Relaxed structures: Si2GeSn

One point defect at a time was put into Si2GeSn: Si vacancy (next to 1 Ge, 1 Si and 2 Sn); Ge vacancy. The perfect cell has 32 atoms. Its lattice was held, and the atoms relaxed.

Si2GeSn (Imm2), relaxed in PBEsol:
{"group": "Imm2", "cell": {"a": 4.064, "b": 13.393, "c": 7.047}, "sites": [["Ge", "4d", 0, 0.0954, 0.6616], ["Si", "4d", 0, 0.1694, 0.3465], ["Si", "4d", 0, 0.3454, 0.3209], ["Sn", "4d", 0, 0.3975, 0.671]]}

A neutral Si vacancy (next to 1 Ge, 1 Si and 2 Sn) in Si2GeSn (Imm2), 32-atom cell, relaxed in PBEsol:
31
Lattice="8.127 0 0 4.0635 0 -7.0468 -4.0635 13.3931 0" pbc="T T T"
Si 6.095 4.424 -6.057
Si 10.159 4.543 -5.96
Si 2.032 8.948 -5.963
Si 6.095 2.066 -5.777
Si 2.032 11.308 -5.751
Si 10.159 2.154 -5.728
Si 6.095 10.93 -5.512
Sn 4.393 8.329 -4.935
Sn 7.797 8.329 -4.935
Sn 4.127 5.484 -4.799
Sn 8.064 5.484 -4.799
Ge 4.061 1.265 -4.646
Ge 8.13 1.265 -4.646
Ge 0 12.073 -4.581
Ge 4.064 12.073 -4.581
Si 4.124 2.24 -2.427
Si 8.067 2.24 -2.427
Si -0.045 4.622 -2.347
Si 4.109 4.622 -2.347
Si -0.006 8.743 -2.33
Si 4.069 8.743 -2.33
Si 0.033 11.106 -2.347
Si 4.031 11.106 -2.347
Ge 2.032 5.368 -1.271
Sn 2.032 1.404 -1.221
Ge 6.095 5.446 -1.167
Ge 2.032 7.891 -1.199
Ge 6.095 8 -1.171
Sn -2.032 12.033 -1.168
Sn 6.095 1.26 -1.096
Sn 2.032 11.827 -0.925

A neutral Ge vacancy in Si2GeSn (Imm2), 32-atom cell, relaxed in PBEsol:
31
Lattice="8.127 0 0 4.0635 0 -7.0468 -4.0635 13.3931 0" pbc="T T T"
Si 6.097 4.418 -5.971
Si 10.157 4.418 -5.971
Si 2.061 8.998 -5.976
Si 6.066 8.998 -5.976
Si 6.042 2.062 -5.739
Si 10.212 2.062 -5.739
Si 2.055 11.327 -5.738
Si 6.072 11.327 -5.738
Ge 4.064 1.014 -4.672
Ge 8.127 1.293 -4.672
Sn 4.064 5.323 -4.721
Sn 8.127 5.343 -4.726
Sn 4.064 8.068 -4.694
Sn 8.127 8.11 -4.711
Ge 4.064 12.132 -4.605
Si 0 11.17 -2.755
Si 4.064 2.251 -2.548
Si 8.127 2.235 -2.42
Si 4.064 11.179 -2.367
Si 0 4.599 -2.26
Si 4.064 4.594 -2.257
Si 4.064 8.812 -2.242
Si 0 8.868 -2.223
Sn 2.076 1.377 -1.181
Sn 6.051 1.377 -1.181
Sn -1.939 12.001 -1.207
Sn 1.939 12.001 -1.207
Ge 2.035 5.424 -1.147
Ge 6.092 5.424 -1.147
Ge 2.03 7.985 -1.148
Ge 6.097 7.985 -1.148
